Relaxed structures: Hg5ZnSTe5

In Hg5ZnSTe5, every Hg atom was replaced by Mg or Pb. Each began in the structure of Hg5ZnSTe5, and the atoms and the lattice relaxed within its symmetry.

Hg5ZnSTe5 (P3m1), relaxed in PBEsol+U (VASP):
{"group": "P3m1", "cell": {"a": 4.471, "c": 22.049}, "sites": [["Hg", "1a", 0, 0, 0.1779], ["Hg", "1a", 0, 0, 0.5059], ["Hg", "1a", 0, 0, 0.827], ["Hg", "1c", "2/3", "1/3", 0.0023], ["Hg", "1c", "2/3", "1/3", 0.6507], ["S", "1a", 0, 0, 0.6214], ["Te", "1a", 0, 0, 0.3051], ["Te", "1a", 0, 0, 0.9542], ["Te", "1c", "2/3", "1/3", 0.1292], ["Te", "1c", "2/3", "1/3", 0.4579], ["Te", "1c", "2/3", "1/3", 0.7793], ["Zn", "1c", "2/3", "1/3", 0.3392]]}

Hg5ZnSTe5 (P3m1), relaxed in r2SCAN-L (VASP):
{"group": "P3m1", "cell": {"a": 4.539, "c": 22.468}, "sites": [["Hg", "1a", 0, 0, 0.1782], ["Hg", "1a", 0, 0, 0.5064], ["Hg", "1a", 0, 0, 0.827], ["Hg", "1c", "2/3", "1/3", 0.0025], ["Hg", "1c", "2/3", "1/3", 0.6507], ["S", "1a", 0, 0, 0.6214], ["Te", "1a", 0, 0, 0.305], ["Te", "1a", 0, 0, 0.9539], ["Te", "1c", "2/3", "1/3", 0.1291], ["Te", "1c", "2/3", "1/3", 0.4578], ["Te", "1c", "2/3", "1/3", 0.7788], ["Zn", "1c", "2/3", "1/3", 0.3394]]}

Hg5ZnSTe5 (P3m1), relaxed in r2SCAN+rVV10 (our DFT code):
{"group": "P3m1", "cell": {"a": 4.477, "c": 22.152}, "sites": [["Hg", "1a", 0, 0, 0.1774], ["Hg", "1a", 0, 0, 0.5069], ["Hg", "1a", 0, 0, 0.8271], ["Hg", "1c", "2/3", "1/3", 0.0021], ["Hg", "1c", "2/3", "1/3", 0.651], ["S", "1a", 0, 0, 0.6219], ["Te", "1a", 0, 0, 0.3042], ["Te", "1a", 0, 0, 0.9537], ["Te", "1c", "2/3", "1/3", 0.1285], ["Te", "1c", "2/3", "1/3", 0.4586], ["Te", "1c", "2/3", "1/3", 0.7791], ["Zn", "1c", "2/3", "1/3", 0.3394]]}

Hg5ZnSTe5 (P3m1), relaxed in PBE0 (our DFT code):
{"group": "P3m1", "cell": {"a": 4.516, "c": 22.13}, "sites": [["Hg", "1a", 0, 0, 0.1756], ["Hg", "1a", 0, 0, 0.5059], ["Hg", "1a", 0, 0, 0.8274], ["Hg", "1c", "2/3", "1/3", 0.0013], ["Hg", "1c", "2/3", "1/3", 0.6534], ["S", "1a", 0, 0, 0.6218], ["Te", "1a", 0, 0, 0.303], ["Te", "1a", 0, 0, 0.9544], ["Te", "1c", "2/3", "1/3", 0.1284], ["Te", "1c", "2/3", "1/3", 0.4593], ["Te", "1c", "2/3", "1/3", 0.7807], ["Zn", "1c", "2/3", "1/3", 0.3389]]}

Hg5ZnSTe5 (P3m1), relaxed in HSE06 (our DFT code):
{"group": "P3m1", "cell": {"a": 4.514, "c": 22.237}, "sites": [["Hg", "1a", 0, 0, 0.1762], ["Hg", "1a", 0, 0, 0.5065], ["Hg", "1a", 0, 0, 0.8271], ["Hg", "1c", "2/3", "1/3", 0.0015], ["Hg", "1c", "2/3", "1/3", 0.6524], ["S", "1a", 0, 0, 0.6217], ["Te", "1a", 0, 0, 0.3032], ["Te", "1a", 0, 0, 0.9542], ["Te", "1c", "2/3", "1/3", 0.1284], ["Te", "1c", "2/3", "1/3", 0.4593], ["Te", "1c", "2/3", "1/3", 0.7801], ["Zn", "1c", "2/3", "1/3", 0.3393]]}

Hg5ZnSTe5 (P3m1), relaxed in LDA (CP2K):
{"group": "P3m1", "cell": {"a": 4.441, "c": 21.934}, "sites": [["Hg", "1a", 0, 0, 0.1775], ["Hg", "1a", 0, 0, 0.5071], ["Hg", "1a", 0, 0, 0.8267], ["Hg", "1c", "2/3", "1/3", 0.002], ["Hg", "1c", "2/3", "1/3", 0.6502], ["S", "1a", 0, 0, 0.6221], ["Te", "1a", 0, 0, 0.3046], ["Te", "1a", 0, 0, 0.9538], ["Te", "1c", "2/3", "1/3", 0.1288], ["Te", "1c", "2/3", "1/3", 0.4588], ["Te", "1c", "2/3", "1/3", 0.7788], ["Zn", "1c", "2/3", "1/3", 0.3396]]}

Mg5ZnSTe5 (P3m1), relaxed in r2SCAN+rVV10 (our DFT code):
{"group": "P3m1", "cell": {"a": 4.414, "c": 21.716}, "sites": [["Mg", "1a", 0, 0, 0.1749], ["Mg", "1a", 0, 0, 0.5117], ["Mg", "1a", 0, 0, 0.8239], ["Mg", "1c", "2/3", "1/3", 0.6486], ["Mg", "1c", "2/3", "1/3", 0.9995], ["S", "1a", 0, 0, 0.6234], ["Te", "1a", 0, 0, 0.304], ["Te", "1a", 0, 0, 0.9524], ["Te", "1c", "2/3", "1/3", 0.1279], ["Te", "1c", "2/3", "1/3", 0.4644], ["Te", "1c", "2/3", "1/3", 0.7771], ["Zn", "1c", "2/3", "1/3", 0.3423]]}

Mg5ZnSTe5 (P3m1), relaxed in HSE06 (our DFT code):
{"group": "P3m1", "cell": {"a": 4.439, "c": 21.771}, "sites": [["Mg", "1a", 0, 0, 0.1742], ["Mg", "1a", 0, 0, 0.5121], ["Mg", "1a", 0, 0, 0.8237], ["Mg", "1c", "2/3", "1/3", 0.6489], ["Mg", "1c", "2/3", "1/3", 0.999], ["S", "1a", 0, 0, 0.6237], ["Te", "1a", 0, 0, 0.3035], ["Te", "1a", 0, 0, 0.9524], ["Te", "1c", "2/3", "1/3", 0.1277], ["Te", "1c", "2/3", "1/3", 0.4652], ["Te", "1c", "2/3", "1/3", 0.7774], ["Zn", "1c", "2/3", "1/3", 0.3423]]}

Mg5ZnSTe5 (P3m1), relaxed in LDA (CP2K):
{"group": "P3m1", "cell": {"a": 4.391, "c": 21.668}, "sites": [["Mg", "1a", 0, 0, 0.1755], ["Mg", "1a", 0, 0, 0.5105], ["Mg", "1a", 0, 0, 0.8247], ["Mg", "1c", "2/3", "1/3", 0.6492], ["Mg", "1c", "2/3", "1/3", 0], ["S", "1a", 0, 0, 0.6229], ["Te", "1a", 0, 0, 0.3044], ["Te", "1a", 0, 0, 0.9529], ["Te", "1c", "2/3", "1/3", 0.1283], ["Te", "1c", "2/3", "1/3", 0.4627], ["Te", "1c", "2/3", "1/3", 0.7776], ["Zn", "1c", "2/3", "1/3", 0.3414]]}

Pb5ZnSTe5 (P3m1), unstable to distortion according to a learned potential, relaxed in PBEsol+U (VASP):
{"group": "P3m1", "cell": {"a": 4.353, "c": 28.314}, "sites": [["Pb", "1a", 0, 0, 0.1926], ["Pb", "1a", 0, 0, 0.4975], ["Pb", "1a", 0, 0, 0.8301], ["Pb", "1c", "2/3", "1/3", 0.0114], ["Pb", "1c", "2/3", "1/3", 0.6517], ["S", "1a", 0, 0, 0.6107], ["Te", "1a", 0, 0, 0.3171], ["Te", "1a", 0, 0, 0.9527], ["Te", "1c", "2/3", "1/3", 0.1334], ["Te", "1c", "2/3", "1/3", 0.4386], ["Te", "1c", "2/3", "1/3", 0.7713], ["Zn", "1c", "2/3", "1/3", 0.3428]]}

Pb5ZnSTe5 (P3m1), unstable to distortion according to a learned potential, relaxed in r2SCAN-L (VASP):
{"group": "P3m1", "cell": {"a": 4.384, "c": 29.33}, "sites": [["Pb", "1a", 0, 0, 0.1919], ["Pb", "1a", 0, 0, 0.4965], ["Pb", "1a", 0, 0, 0.8289], ["Pb", "1c", "2/3", "1/3", 0.0103], ["Pb", "1c", "2/3", "1/3", 0.6507], ["S", "1a", 0, 0, 0.6107], ["Te", "1a", 0, 0, 0.3184], ["Te", "1a", 0, 0, 0.9532], ["Te", "1c", "2/3", "1/3", 0.1345], ["Te", "1c", "2/3", "1/3", 0.4394], ["Te", "1c", "2/3", "1/3", 0.7717], ["Zn", "1c", "2/3", "1/3", 0.3438]]}

Pb5ZnSTe5 (P3m1), unstable to distortion according to a learned potential, relaxed in r2SCAN+rVV10 (our DFT code):
{"group": "P3m1", "cell": {"a": 4.333, "c": 29.072}, "sites": [["Pb", "1a", 0, 0, 0.1923], ["Pb", "1a", 0, 0, 0.4965], ["Pb", "1a", 0, 0, 0.8299], ["Pb", "1c", "2/3", "1/3", 0.0111], ["Pb", "1c", "2/3", "1/3", 0.6516], ["S", "1a", 0, 0, 0.6104], ["Te", "1a", 0, 0, 0.3172], ["Te", "1a", 0, 0, 0.9531], ["Te", "1c", "2/3", "1/3", 0.134], ["Te", "1c", "2/3", "1/3", 0.4385], ["Te", "1c", "2/3", "1/3", 0.7719], ["Zn", "1c", "2/3", "1/3", 0.3433]]}

Pb5ZnSTe5 (P3m1), unstable to distortion according to a learned potential, relaxed in PBE0 (our DFT code):
{"group": "P3m1", "cell": {"a": 4.378, "c": 29.681}, "sites": [["Pb", "1a", 0, 0, 0.1909], ["Pb", "1a", 0, 0, 0.495], ["Pb", "1a", 0, 0, 0.8285], ["Pb", "1c", "2/3", "1/3", 0.0097], ["Pb", "1c", "2/3", "1/3", 0.6508], ["S", "1a", 0, 0, 0.6119], ["Te", "1a", 0, 0, 0.3187], ["Te", "1a", 0, 0, 0.954], ["Te", "1c", "2/3", "1/3", 0.1351], ["Te", "1c", "2/3", "1/3", 0.4395], ["Te", "1c", "2/3", "1/3", 0.7729], ["Zn", "1c", "2/3", "1/3", 0.343]]}

Pb5ZnSTe5 (P3m1), unstable to distortion according to a learned potential, relaxed in HSE06 (our DFT code):
{"group": "P3m1", "cell": {"a": 4.393, "c": 29.457}, "sites": [["Pb", "1a", 0, 0, 0.1909], ["Pb", "1a", 0, 0, 0.4955], ["Pb", "1a", 0, 0, 0.8286], ["Pb", "1c", "2/3", "1/3", 0.0097], ["Pb", "1c", "2/3", "1/3", 0.651], ["S", "1a", 0, 0, 0.612], ["Te", "1a", 0, 0, 0.3183], ["Te", "1a", 0, 0, 0.9538], ["Te", "1c", "2/3", "1/3", 0.1348], ["Te", "1c", "2/3", "1/3", 0.4397], ["Te", "1c", "2/3", "1/3", 0.7727], ["Zn", "1c", "2/3", "1/3", 0.343]]}

Pb5ZnSTe5 (P3m1), unstable to distortion according to a learned potential, relaxed in LDA (CP2K):
{"group": "P3m1", "cell": {"a": 4.255, "c": 28.525}, "sites": [["Pb", "1a", 0, 0, 0.1924], ["Pb", "1a", 0, 0, 0.4976], ["Pb", "1a", 0, 0, 0.8293], ["Pb", "1c", "2/3", "1/3", 0.011], ["Pb", "1c", "2/3", "1/3", 0.6516], ["S", "1a", 0, 0, 0.6101], ["Te", "1a", 0, 0, 0.3163], ["Te", "1a", 0, 0, 0.953], ["Te", "1c", "2/3", "1/3", 0.1341], ["Te", "1c", "2/3", "1/3", 0.4393], ["Te", "1c", "2/3", "1/3", 0.7713], ["Zn", "1c", "2/3", "1/3", 0.344]]}

Pb5ZnSTe5 (P3m1), held on the lattice of Hg5ZnSTe5, relaxed in r2SCAN (our DFT code):
{"group": "P3m1", "cell": {"a": 4.509, "c": 22.294}, "sites": [["Pb", "1a", 0, 0, 0.2009], ["Pb", "1a", 0, 0, 0.5159], ["Pb", "1a", 0, 0, 0.811], ["Pb", "1c", "2/3", "1/3", 0.0063], ["Pb", "1c", "2/3", "1/3", 0.6186], ["S", "1a", 0, 0, 0.6471], ["Te", "1a", 0, 0, 0.3367], ["Te", "1a", 0, 0, 0.945], ["Te", "1c", "2/3", "1/3", 0.1392], ["Te", "1c", "2/3", "1/3", 0.4502], ["Te", "1c", "2/3", "1/3", 0.751], ["Zn", "1c", "2/3", "1/3", 0.3281]]}

Pb5ZnSTe5 (P3m1), held on the lattice of Hg5ZnSTe5, relaxed in PBEsol (our DFT code):
{"group": "P3m1", "cell": {"a": 4.469, "c": 22.07}, "sites": [["Pb", "1a", 0, 0, 0.2077], ["Pb", "1a", 0, 0, 0.5147], ["Pb", "1a", 0, 0, 0.8115], ["Pb", "1c", "2/3", "1/3", 0.01], ["Pb", "1c", "2/3", "1/3", 0.6143], ["S", "1a", 0, 0, 0.6471], ["Te", "1a", 0, 0, 0.3446], ["Te", "1a", 0, 0, 0.9467], ["Te", "1c", "2/3", "1/3", 0.1435], ["Te", "1c", "2/3", "1/3", 0.4467], ["Te", "1c", "2/3", "1/3", 0.749], ["Zn", "1c", "2/3", "1/3", 0.3142]]}

Pb5ZnSTe5 (P3m1), held on the lattice of Hg5ZnSTe5, relaxed in r2SCAN+rVV10 (our DFT code):
{"group": "P3m1", "cell": {"a": 4.476, "c": 22.168}, "sites": [["Pb", "1a", 0, 0, 0.204], ["Pb", "1a", 0, 0, 0.5153], ["Pb", "1a", 0, 0, 0.8114], ["Pb", "1c", "2/3", "1/3", 0.0081], ["Pb", "1c", "2/3", "1/3", 0.6165], ["S", "1a", 0, 0, 0.6482], ["Te", "1a", 0, 0, 0.34], ["Te", "1a", 0, 0, 0.9456], ["Te", "1c", "2/3", "1/3", 0.1411], ["Te", "1c", "2/3", "1/3", 0.4483], ["Te", "1c", "2/3", "1/3", 0.7502], ["Zn", "1c", "2/3", "1/3", 0.3213]]}

Pb5ZnSTe5 (P3m1), held on the lattice of Hg5ZnSTe5, relaxed in HSE06 (our DFT code):
{"group": "P3m1", "cell": {"a": 4.512, "c": 22.255}, "sites": [["Pb", "1a", 0, 0, 0.2017], ["Pb", "1a", 0, 0, 0.5152], ["Pb", "1a", 0, 0, 0.8105], ["Pb", "1c", "2/3", "1/3", 0.0066], ["Pb", "1c", "2/3", "1/3", 0.6188], ["S", "1a", 0, 0, 0.6466], ["Te", "1a", 0, 0, 0.3384], ["Te", "1a", 0, 0, 0.9456], ["Te", "1c", "2/3", "1/3", 0.1403], ["Te", "1c", "2/3", "1/3", 0.45], ["Te", "1c", "2/3", "1/3", 0.7507], ["Zn", "1c", "2/3", "1/3", 0.3258]]}

Pb5ZnSTe5 (P3m1), held on the lattice of Hg5ZnSTe5, relaxed in LDA (CP2K):
{"group": "P3m1", "cell": {"a": 4.439, "c": 21.952}, "sites": [["Pb", "1a", 0, 0, 0.2052], ["Pb", "1a", 0, 0, 0.5154], ["Pb", "1a", 0, 0, 0.812], ["Pb", "1c", "2/3", "1/3", 0.0091], ["Pb", "1c", "2/3", "1/3", 0.6163], ["S", "1a", 0, 0, 0.6477], ["Te", "1a", 0, 0, 0.3417], ["Te", "1a", 0, 0, 0.9469], ["Te", "1c", "2/3", "1/3", 0.1423], ["Te", "1c", "2/3", "1/3", 0.4478], ["Te", "1c", "2/3", "1/3", 0.7508], ["Zn", "1c", "2/3", "1/3", 0.3149]]}
